Relaxed structures: In5P3As2

In In5P3As2, one P atom in 9 (site 2 of 2) was replaced by Ge, Se or Sn. All runs used one cell of 30 atoms, in which the atoms and the lattice relaxed.

In5P3As2 (C2/m), relaxed in PBEsol:
{"group": "C2/m", "cell": {"a": 6.742, "b": 3.899, "c": 16.315, "beta": 97.99}, "sites": [["As", "4i", 0.2016, 0.5, 0.1037], ["In", "2a", 0, 0, 0], ["In", "4i", 0.0962, 0.5, 0.7873], ["In", "4i", 0.1987, 0, 0.5956], ["P", "2d", 0, 0.5, 0.5], ["P", "4i", 0.1012, 0, 0.3051]]}

In5P3As2 (C2/m), relaxed in r2SCAN:
{"group": "C2/m", "cell": {"a": 6.797, "b": 3.923, "c": 16.399, "beta": 97.93}, "sites": [["As", "4i", 0.2018, 0.5, 0.1032], ["In", "2a", 0, 0, 0], ["In", "4i", 0.0961, 0.5, 0.7877], ["In", "4i", 0.1986, 0, 0.5956], ["P", "2d", 0, 0.5, 0.5], ["P", "4i", 0.101, 0, 0.3045]]}

In5P3As2 (C2/m), relaxed in HSE06:
{"group": "C2/m", "cell": {"a": 6.77, "b": 3.911, "c": 16.415, "beta": 97.84}, "sites": [["As", "4i", 0.2021, 0.5, 0.1032], ["In", "2a", 0, 0, 0], ["In", "4i", 0.0957, 0.5, 0.7863], ["In", "4i", 0.1984, 0, 0.5951], ["P", "2d", 0, 0.5, 0.5], ["P", "4i", 0.1, 0, 0.3047]]}

In5P3As2 (C2/m), relaxed in HISS:
{"group": "C2/m", "cell": {"a": 6.727, "b": 3.891, "c": 16.335, "beta": 97.82}, "sites": [["As", "4i", 0.2008, 0.5, 0.103], ["In", "2a", 0, 0, 0], ["In", "4i", 0.0956, 0.5, 0.7864], ["In", "4i", 0.1984, 0, 0.5951], ["P", "2d", 0, 0.5, 0.5], ["P", "4i", 0.1006, 0, 0.3045]]}

Ge substituting for P (site 2 of 2) in In5P3As2 (C2/m), 1 in 9, relaxed in PBEsol:
{"group": "C2/m", "cell": {"a": 6.748, "b": 11.737, "c": 16.387, "beta": 97.97}, "sites": [["As", "4i", 0.1995, 0.5, 0.1039], ["As", "8j", 0.2011, 0.1662, 0.1027], ["Ge", "2d", 0, 0.5, 0.5], ["In", "2a", 0, 0, 0], ["In", "4g", 0, 0.334, 0], ["In", "4i", 0.0975, 0.5, 0.7903], ["In", "4i", 0.1883, 0, 0.6001], ["In", "8j", 0.0968, 0.1665, 0.7902], ["In", "8j", 0.2061, 0.3269, 0.5999], ["P", "4h", 0, 0.1661, 0.5], ["P", "4i", 0.1028, 0, 0.304], ["P", "8j", 0.0999, 0.3339, 0.304]]}

Ge substituting for P (site 2 of 2) in In5P3As2 (C2/m), 1 in 9, relaxed in r2SCAN:
{"group": "C2/m", "cell": {"a": 6.807, "b": 11.822, "c": 16.442, "beta": 97.93}, "sites": [["As", "4i", 0.1991, 0.5, 0.1039], ["As", "8j", 0.201, 0.1659, 0.1023], ["Ge", "2d", 0, 0.5, 0.5], ["In", "2a", 0, 0, 0], ["In", "4g", 0, 0.3336, 0], ["In", "4i", 0.0978, 0.5, 0.7911], ["In", "4i", 0.188, 0, 0.6003], ["In", "8j", 0.0972, 0.1665, 0.7913], ["In", "8j", 0.2063, 0.3268, 0.6002], ["P", "4h", 0, 0.1661, 0.5], ["P", "4i", 0.1017, 0, 0.3033], ["P", "8j", 0.1, 0.3334, 0.3035]]}

Ge substituting for P (site 2 of 2) in In5P3As2 (C2/m), 1 in 9, relaxed in HSE06:
{"group": "C2/m", "cell": {"a": 6.779, "b": 11.797, "c": 16.463, "beta": 97.95}, "sites": [["As", "4i", 0.1983, 0.5, 0.1052], ["As", "8j", 0.2012, 0.1654, 0.1018], ["Ge", "2d", 0, 0.5, 0.5], ["In", "2a", 0, 0, 0], ["In", "4g", 0, 0.334, 0], ["In", "4i", 0.0982, 0.5, 0.7906], ["In", "4i", 0.1863, 0, 0.6006], ["In", "8j", 0.097, 0.1665, 0.7906], ["In", "8j", 0.2073, 0.3255, 0.6004], ["P", "4h", 0, 0.1656, 0.5], ["P", "4i", 0.1025, 0, 0.3036], ["P", "8j", 0.0989, 0.3334, 0.3037]]}

Se substituting for P (site 2 of 2) in In5P3As2 (C2/m), 1 in 9, relaxed in PBEsol:
{"group": "C2/m", "cell": {"a": 6.75, "b": 11.719, "c": 16.405, "beta": 97.98}, "sites": [["As", "4i", 0.2025, 0.5, 0.1033], ["As", "8j", 0.2007, 0.1672, 0.1032], ["In", "2a", 0, 0, 0], ["In", "4g", 0, 0.3339, 0], ["In", "4i", 0.0969, 0.5, 0.7905], ["In", "4i", 0.1876, 0, 0.5997], ["In", "8j", 0.0959, 0.1667, 0.7882], ["In", "8j", 0.206, 0.3272, 0.5997], ["P", "4h", 0, 0.1667, 0.5], ["P", "4i", 0.1073, 0, 0.3043], ["P", "8j", 0.099, 0.3361, 0.3043], ["Se", "2d", 0, 0.5, 0.5]]}

Se substituting for P (site 2 of 2) in In5P3As2 (C2/m), 1 in 9, relaxed in r2SCAN:
{"group": "C2/m", "cell": {"a": 6.809, "b": 11.796, "c": 16.477, "beta": 97.9}, "sites": [["As", "4i", 0.2017, 0.5, 0.1029], ["As", "8j", 0.2009, 0.167, 0.1028], ["In", "2a", 0, 0, 0], ["In", "4g", 0, 0.3334, 0], ["In", "4i", 0.0971, 0.5, 0.7909], ["In", "4i", 0.1874, 0, 0.6002], ["In", "8j", 0.0965, 0.1667, 0.7894], ["In", "8j", 0.2064, 0.3271, 0.6002], ["P", "4h", 0, 0.1667, 0.5], ["P", "4i", 0.1064, 0, 0.3039], ["P", "8j", 0.0988, 0.3358, 0.304], ["Se", "2d", 0, 0.5, 0.5]]}

Se substituting for P (site 2 of 2) in In5P3As2 (C2/m), 1 in 9, relaxed in HSE06:
{"group": "C2/m", "cell": {"a": 6.789, "b": 11.753, "c": 16.482, "beta": 97.78}, "sites": [["As", "4i", 0.2021, 0.5, 0.103], ["As", "8j", 0.2008, 0.1672, 0.1029], ["In", "2a", 0, 0, 0], ["In", "4g", 0, 0.3336, 0], ["In", "4i", 0.0967, 0.5, 0.7903], ["In", "4i", 0.1868, 0, 0.5999], ["In", "8j", 0.0959, 0.1667, 0.7883], ["In", "8j", 0.2066, 0.3269, 0.6], ["P", "4h", 0, 0.1667, 0.5], ["P", "4i", 0.1068, 0, 0.3042], ["P", "8j", 0.099, 0.336, 0.3043], ["Se", "2d", 0, 0.5, 0.5]]}

Sn substituting for P (site 2 of 2) in In5P3As2 (C2/m), 1 in 9, relaxed in PBEsol:
{"group": "C2/m", "cell": {"a": 6.788, "b": 11.805, "c": 16.423, "beta": 98.06}, "sites": [["As", "4i", 0.2, 0.5, 0.1036], ["As", "8j", 0.2004, 0.1665, 0.1018], ["In", "2a", 0, 0, 0], ["In", "4g", 0, 0.3346, 0], ["In", "4i", 0.0993, 0.5, 0.7945], ["In", "4i", 0.1766, 0, 0.6045], ["In", "8j", 0.0975, 0.1667, 0.7922], ["In", "8j", 0.2141, 0.3202, 0.6041], ["P", "4h", 0, 0.1659, 0.5], ["P", "4i", 0.107, 0, 0.3023], ["P", "8j", 0.0967, 0.3363, 0.3022], ["Sn", "2d", 0, 0.5, 0.5]]}

Sn substituting for P (site 2 of 2) in In5P3As2 (C2/m), 1 in 9, relaxed in r2SCAN:
{"group": "C2/m", "cell": {"a": 6.852, "b": 11.905, "c": 16.463, "beta": 98.02}, "sites": [["As", "4i", 0.1993, 0.5, 0.1029], ["As", "8j", 0.2002, 0.1664, 0.1016], ["In", "2a", 0, 0, 0], ["In", "4g", 0, 0.3341, 0], ["In", "4i", 0.0995, 0.5, 0.7955], ["In", "4i", 0.1761, 0, 0.6049], ["In", "8j", 0.0979, 0.1667, 0.7939], ["In", "8j", 0.2144, 0.3201, 0.6046], ["P", "4h", 0, 0.166, 0.5], ["P", "4i", 0.1055, 0, 0.3016], ["P", "8j", 0.0978, 0.3356, 0.3018], ["Sn", "2d", 0, 0.5, 0.5]]}

Sn substituting for P (site 2 of 2) in In5P3As2 (C2/m), 1 in 9, relaxed in HSE06:
{"group": "C2/m", "cell": {"a": 6.832, "b": 11.902, "c": 16.43, "beta": 98.1}, "sites": [["As", "4i", 0.1984, 0.5, 0.1039], ["As", "8j", 0.1995, 0.1662, 0.1015], ["In", "2a", 0, 0, 0], ["In", "4g", 0, 0.3344, 0], ["In", "4i", 0.1008, 0.5, 0.7961], ["In", "4i", 0.174, 0, 0.6054], ["In", "8j", 0.0981, 0.1668, 0.7936], ["In", "8j", 0.2156, 0.3186, 0.6049], ["P", "4h", 0, 0.1656, 0.5], ["P", "4i", 0.1079, 0, 0.3024], ["P", "8j", 0.0963, 0.3366, 0.3024], ["Sn", "2d", 0, 0.5, 0.5]]}

Sn substituting for P (site 2 of 2) in In5P3As2 (C2/m), 1 in 9, relaxed in HISS:
{"group": "C2/m", "cell": {"a": 6.813, "b": 11.855, "c": 16.295, "beta": 98.15}, "sites": [["As", "4i", 0.1985, 0.5, 0.1045], ["As", "8j", 0.2003, 0.1658, 0.1012], ["In", "2a", 0, 0, 0], ["In", "4g", 0, 0.3341, 0], ["In", "4i", 0.1009, 0.5, 0.7968], ["In", "4i", 0.1732, 0, 0.6057], ["In", "8j", 0.0979, 0.1669, 0.7948], ["In", "8j", 0.2157, 0.3185, 0.6051], ["P", "4h", 0, 0.1653, 0.5], ["P", "4i", 0.1071, 0, 0.3021], ["P", "8j", 0.095, 0.3362, 0.3026], ["Sn", "2d", 0, 0.5, 0.5]]}
